La2Al (Pnma)

This crystal was derived from Y2Pt (Pnma) by replacing Y by La, then replacing Pt by Al.

The geometry is from r2SCAN (VASP, 450 eV cutoff) under symmetry constraints. Values from PBEsol (VASP), the machine-learned potential PET-OMat-S and mBEEF (VASP) follow a separate relaxation.

Computing times, on virtual CPUs of a shared Intel Xeon server
Method | k-points | One run
r2SCAN (VASP) | 4×6×3 | 3.4 min on 6 CPUs
PBEsol (VASP) | 4×6×3 | 2.9 min on 6 CPUs
mBEEF (VASP) | 4×6×3 | 4.8 min on 8 CPUs
PET-OMat-S | n/a | under 1 s on 1 CPU
One run is the wall time to compute the 12-atom cell from scratch, at fixed geometry with those k-points, plus any analysis of its bands, orbitals and charges, which differs between methods.

mBEEF is a meta-GGA that was fitted to molecules, solids and adsorption together. The density of states is a broadened average over interpolated bands, and can be 20% or more from the value at the Fermi level itself.

The crystal is orthorhombic (Pnma). Its primitive cell in fractional coordinates:
a, b, c = 6.88, 5.383, 9.964 Å; α, β, γ = 90°, 90°, 90°
La 0.5062 0.25 0.6941
La 0.4938 0.75 0.3059
La 0.9938 0.75 0.1941
La 0.0062 0.25 0.8059
La 0.7102 0.25 0.0806
La 0.2898 0.75 0.9194
La 0.7898 0.75 0.5806
La 0.2102 0.25 0.4194
Al 0.7234 0.25 0.4006
Al 0.2766 0.75 0.5994
Al 0.7766 0.75 0.9006
Al 0.2234 0.25 0.0994

At 0 K, PET-OMat-S finds no imaginary vibration in a supercell of 48 atoms.

Method | Formation energy (eV/atom) | Volume per atom (Å³) | Bulk modulus (GPa) | Density of states within 0.4 eV of E_F (states/eV per atom)
r2SCAN | −0.321 | 30.75 | n/a | 0.91
PBEsol | −0.246 | 29.13 | n/a | 1.05
PET-OMat-S | −0.266 | 30.75 | 39 | n/a
mBEEF | −0.318 | 30.06 | n/a | 0.85

It has no band gap in r2SCAN, and the states at the Fermi level are mainly La d.